Cubic Pb3ZnS4 from first principles

Pb3ZnS4 was built from Mg3ZnS4 (P-43m) by replacing Mg by Pb.

Method
HSE06: hybrid DFT (VASP), gave the structure
r2SCAN: meta-GGA DFT (VASP), relaxed for itself
MACE-MPA-0: machine-learned potential, relaxed for itself
B1WC: hybrid DFT (VASP), at the HSE06 geometry

Computing times, on virtual CPUs of a shared AMD EPYC server
Method | k-points | One run
HSE06 (VASP) | 3×3×3 | 5 min on 4 CPUs
r2SCAN (VASP) | 4×4×4 | 5.2 min on 1 CPU
B1WC (VASP) | 2×2×2 | 98 s on 2 CPUs
MACE-MPA-0 | n/a | under 1 s on 1 CPU
One run is the wall time to compute the 8-atom cell from scratch, at fixed geometry with those k-points, plus any analysis of its bands, orbitals and charges, which differs between methods. Semilocal runs correct the energies, forces and stresses of HSE06 (VASP) for a coarse k-mesh, and a single run's time leaves them out.

A machine-learned potential finds that this structure, once disturbed, distorts and gains at least 71 meV per atom. Spin-orbit coupling is left out of the properties listed below, though the crystal holds Pb. The formation energy's elemental references include the S8 molecule. B1WC is a global hybrid on the Wu-Cohen GGA, made for ferroelectric oxides. The HSE06 k-mesh is coarse, which can put its gap about 0.05 eV off.

Properties
Property | HSE06 | r2SCAN | MACE-MPA-0 | B1WC
Band gap (eV) | 0.81 | 0.35 | n/a | 0.90
Formation energy (eV/atom) | −0.416 | −0.498 | −0.425 | n/a
Volume per atom (Å³) | 31.26 | 30.99 | 31.50 | n/a
Harmonic-mean electron mass (m_e) | 0.320 | 0.313 | n/a | n/a
Harmonic-mean hole mass (m_e) | 0.60 | 0.63 | n/a | n/a
Highest TO phonon at Γ (cm⁻¹) | n/a | n/a | 231 | n/a

In HSE06 the gap is indirect. HLE16 in the program VASP disagrees on the band gap, giving 1.43 eV. All-electron LDA in the program FLEUR disagrees on the band gap, giving 0.00 eV.

Stability
At 0 K, PBEsol in the program VASP finds it unstable against strain.

Structure
The crystal is cubic (P-43m). Its primitive cell in POSCAR format:
Pb3ZnS4
1.0
6.3001 0 0
0 6.3001 0
0 0 6.3001
Pb S Zn
3 4 1
Direct
0 0.5 0.5
0.5 0 0.5
0.5 0.5 0
0.2203 0.2203 0.2203
0.2203 0.7797 0.7797
0.7797 0.7797 0.2203
0.7797 0.2203 0.7797
0 0 0

Zn has 4 S at 2.40 Å; Pb has 4 S at 2.85 Å.